Relaxed structures: Ag3PSe4

Films of Ag3PSe4 with (100) faces were cut to different thicknesses. Each has the bulk's composition, and bare surfaces. The in-plane lattice was held at the bulk's, and all atoms relaxed.

The (100) surface of Ag3PSe4 (Pmn21), 3.9 Å film, relaxed in r2SCAN:
8
Lattice="7.3401 0 0 0 6.6739 0 0 0 16.5839" pbc="T T F"
Se 4.491 0.418 6.398
Ag 2.133 6.448 6.92
P 5.619 0.709 8.292
Ag 1.571 2.119 8.292
Se 6.476 2.753 8.292
Se 0.046 5.799 8.292
Ag 2.133 6.448 9.664
Se 4.491 0.418 10.185

The (100) surface of Ag3PSe4 (Pmn21), 3.9 Å film, relaxed in PBEsol:
8
Lattice="7.262 0 0 0 6.5389 0 0 0 16.5839" pbc="T T F"
Se 4.407 0.468 6.398
Ag 2.11 6.271 6.928
P 5.55 0.709 8.292
Ag 1.569 2.042 8.292
Se 6.455 2.757 8.292
Se 0.063 5.618 8.292
Ag 2.11 6.271 9.656
Se 4.407 0.468 10.186

The (100) surface of Ag3PSe4 (Pmn21), 7.8 Å film, relaxed in r2SCAN:
16
Lattice="7.3401 0 0 0 6.6739 0 0 0 20.5069" pbc="T T F"
Se 5.012 5.863 6.513
Ag 2.705 6.437 7.219
Se 5.664 2.492 7.714
P 5.853 0.33 8.174
Se 0.625 6.207 8.539
Ag 0.325 3.59 8.882
Ag 5.003 3.771 10.01
Se 4.904 6.432 10.155
Se 2.436 3.095 10.352
Ag 2.337 0.434 10.497
Ag 7.015 0.253 11.624
Se 6.715 2.87 11.968
P 1.487 3.667 12.333
Se 1.676 5.829 12.793
Ag 4.635 3.1 13.288
Se 2.328 2.526 13.993

The (100) surface of Ag3PSe4 (Pmn21), 7.8 Å film, relaxed in PBEsol:
16
Lattice="7.262 0 0 0 6.5389 0 0 0 20.5069" pbc="T T F"
Se 4.944 5.699 6.575
Ag 2.708 6.301 7.372
Se 5.537 2.52 7.73
P 5.774 0.354 8.215
Se 0.616 6.045 8.601
Ag 0.28 3.484 8.925
Ag 4.933 3.696 10.067
Se 4.849 6.313 10.215
Se 2.413 3.043 10.292
Ag 2.329 0.426 10.44
Ag 6.982 0.215 11.582
Se 6.646 2.775 11.906
P 1.487 3.624 12.292
Se 1.725 5.79 12.777
Ag 4.554 3.032 13.135
Se 2.318 2.43 13.932

The (100) surface of Ag3PSe4 (Pmn21), 7.8 Å film, relaxed in HSE06:
16
Lattice="7.2158 0 0 0 6.8842 0 0 0 20.5069" pbc="T T F"
Se 5.052 6.14 6.396
Ag 2.681 6.63 6.977
Se 5.681 2.499 7.723
P 5.839 0.321 8.127
Se 0.714 6.414 8.496
Ag 0.423 3.78 8.829
Ag 4.904 3.887 9.912
Se 4.841 6.557 10.043
Se 2.375 3.115 10.464
Ag 2.312 0.445 10.595
Ag 6.793 0.338 11.677
Se 6.502 2.972 12.011
P 1.377 3.763 12.379
Se 1.535 5.941 12.784
Ag 4.535 3.188 13.53
Se 2.164 2.698 14.111

The (100) surface of Ag3PSe4 (Pmn21), 11.8 Å film, relaxed in r2SCAN:
24
Lattice="7.3401 0 0 0 6.6739 0 0 0 24.4299" pbc="T T F"
Se 4.909 5.903 6.389
Ag 2.589 6.387 7.098
Se 5.75 2.437 7.704
P 5.813 0.246 8.098
Se 0.5 5.92 8.348
Ag 0.545 3.126 8.884
Ag 2.181 0.537 9.904
Ag 5.294 3.774 10.001
Se 4.793 6.402 10.043
Se 2.578 3.093 10.415
Ag 6.276 0.269 12.215
Se 6.661 2.972 12.215
P 1.412 3.787 12.215
Se 1.425 6.001 12.215
Se 2.578 3.093 14.014
Ag 5.294 3.774 14.429
Se 4.793 6.402 14.387
Ag 2.181 0.537 14.526
Ag 0.545 3.126 15.546
Se 0.5 5.92 16.082
P 5.813 0.246 16.332
Se 5.75 2.437 16.726
Ag 2.589 6.387 17.332
Se 4.909 5.903 18.041

The (100) surface of Ag3PSe4 (Pmn21), 11.8 Å film, relaxed in PBEsol:
24
Lattice="7.262 0 0 0 6.5389 0 0 0 24.4299" pbc="T T F"
Se 4.876 5.723 6.463
Ag 2.596 6.186 7.216
Se 5.657 2.449 7.746
P 5.762 0.25 8.159
Se 0.522 5.765 8.45
Ag 0.532 3.041 8.927
Ag 2.172 0.554 9.94
Ag 5.236 3.693 10.036
Se 4.723 6.272 10.105
Se 2.568 3.066 10.404
Ag 6.172 0.272 12.215
Se 6.542 2.91 12.215
P 1.383 3.74 12.215
Se 1.381 5.966 12.215
Se 2.568 3.066 14.026
Se 4.723 6.272 14.325
Ag 5.236 3.693 14.394
Ag 2.172 0.554 14.49
Ag 0.532 3.041 15.503
Se 0.522 5.765 15.98
P 5.762 0.25 16.27
Se 5.657 2.449 16.684
Ag 2.596 6.186 17.214
Se 4.876 5.723 17.967

The (100) surface of Ag3PSe4 (Pmn21), 11.8 Å film, relaxed in HSE06:
24
Lattice="7.2158 0 0 0 6.8842 0 0 0 24.4299" pbc="T T F"
Se 4.971 6.142 6.302
Ag 2.608 6.67 6.82
Se 5.616 2.447 7.721
P 5.779 0.259 8.062
Se 0.63 6.269 8.27
Ag 0.423 3.638 8.76
Ag 4.979 3.808 9.982
Se 4.817 6.49 9.984
Ag 2.289 0.417 10.054
Se 2.366 3.038 10.397
Ag 6.215 0.342 12.215
Se 6.404 3.03 12.215
P 1.291 3.768 12.215
Se 1.364 5.978 12.215
Se 2.366 3.038 14.032
Ag 2.289 0.417 14.376
Ag 4.979 3.808 14.448
Se 4.817 6.49 14.446
Ag 0.423 3.638 15.67
Se 0.63 6.269 16.16
P 5.779 0.259 16.368
Se 5.616 2.447 16.708
Ag 2.608 6.67 17.61
Se 4.971 6.142 18.128

The (100) surface of Ag3PSe4 (Pmn21), 15.7 Å film, relaxed in r2SCAN:
32
Lattice="7.3401 0 0 0 6.6739 0 0 0 28.3529" pbc="T T F"
Se 4.906 5.87 6.286
Ag 2.59 6.318 7.044
Se 5.85 2.375 7.607
P 5.83 0.186 7.998
Se 0.496 5.82 8.281
Ag 0.61 3 8.902
Ag 2.125 0.491 9.836
Ag 5.295 3.738 9.858
Se 4.766 6.354 9.926
Se 2.629 3.007 10.465
Ag 6.301 0.202 12.021
Se 6.68 2.9 12.059
P 1.412 3.737 12.229
Se 1.437 5.958 12.189
Ag 5.095 3.839 13.941
Se 2.476 3.101 14.084
Se 4.864 6.438 14.268
Ag 2.245 0.502 14.412
P 5.929 0.4 16.123
Se 5.903 2.621 16.164
Ag 1.039 3.539 16.332
Se 0.66 6.237 16.293
Se 4.711 6.344 17.888
Se 2.574 3.017 18.427
Ag 2.046 0.402 18.495
Ag 5.215 3.828 18.517
Ag 6.731 6.337 19.451
Se 6.844 2.483 20.072
P 1.51 3.523 20.355
Se 1.49 5.712 20.746
Ag 4.75 2.981 21.308
Se 2.434 2.533 22.067

The (100) surface of Ag3PSe4 (Pmn21), 15.7 Å film, relaxed in PBEsol:
32
Lattice="7.262 0 0 0 6.5389 0 0 0 28.3529" pbc="T T F"
Se 4.879 5.643 6.424
Ag 2.604 6.082 7.218
Se 5.712 2.377 7.668
P 5.777 0.185 8.105
Se 0.522 5.681 8.449
Ag 0.562 2.945 8.922
Ag 2.144 0.523 9.915
Ag 5.234 3.651 9.931
Se 4.702 6.222 10.039
Se 2.598 3.018 10.413
Ag 6.172 0.156 12.127
Se 6.579 2.807 12.066
P 1.385 3.692 12.217
Se 1.391 5.924 12.221
Ag 5.074 3.787 13.915
Se 2.507 3.051 14.052
Se 4.755 6.321 14.301
Ag 2.188 0.518 14.438
P 5.877 0.422 16.136
Se 5.871 2.655 16.132
Ag 1.09 3.425 16.226
Se 0.683 6.076 16.287
Se 4.663 6.288 17.94
Se 2.56 2.953 18.314
Ag 2.028 0.382 18.422
Ag 5.118 3.793 18.438
Ag 6.699 6.214 19.431
Se 6.74 2.412 19.904
P 1.485 3.455 20.248
Se 1.55 5.646 20.685
Ag 4.657 2.812 21.135
Se 2.383 2.374 21.929

The (100) surface of Ag3PSe4 (Pmn21), 15.7 Å film, relaxed in HSE06:
32
Lattice="7.2158 0 0 0 6.8842 0 0 0 28.3529" pbc="T T F"
Se 5.028 6.11 6.209
Ag 2.665 6.611 6.764
Se 5.733 2.417 7.596
P 5.845 0.23 7.963
Se 0.681 6.207 8.205
Ag 0.525 3.547 8.735
Ag 5.025 3.827 9.8
Se 4.848 6.491 9.877
Ag 2.293 0.411 9.986
Se 2.47 3.014 10.383
Se 6.485 2.972 12.006
Ag 6.282 0.282 12.083
P 1.35 3.743 12.185
Se 1.439 5.958 12.183
Se 2.365 3.031 14.029
Ag 4.958 3.838 13.989
Se 4.851 6.473 14.324
Ag 2.257 0.396 14.364
P 5.866 0.301 16.168
Se 5.777 2.516 16.17
Ag 0.934 3.724 16.27
Se 0.731 6.414 16.347
Se 4.745 6.456 17.97
Ag 4.923 3.853 18.367
Se 2.368 3.048 18.476
Ag 2.191 0.385 18.553
Ag 6.691 0.105 19.618
Se 6.535 2.765 20.148
P 1.371 3.673 20.39
Se 1.483 5.859 20.756
Ag 4.55 3.169 21.588
Se 2.188 2.668 22.144
